Relaxed structures: YCu

In YCu, every Cu atom was replaced by Zn, Au or Hg. Each began in the structure of YCu, and the atoms and the lattice relaxed within its symmetry.

YCu (Pm-3m), relaxed in PBE (Quantum ESPRESSO):
{"group": "Pm-3m", "cell": {"a": 3.474}, "sites": [["Cu", "1b", 0.5, 0.5, 0.5], ["Y", "1a", 0, 0, 0]]}

YAu (Pm-3m), held on the lattice of YCu, relaxed in PBE (Quantum ESPRESSO):
{"group": "Pm-3m", "cell": {"a": 3.472}, "sites": [["Au", "1b", 0.5, 0.5, 0.5], ["Y", "1a", 0, 0, 0]]}
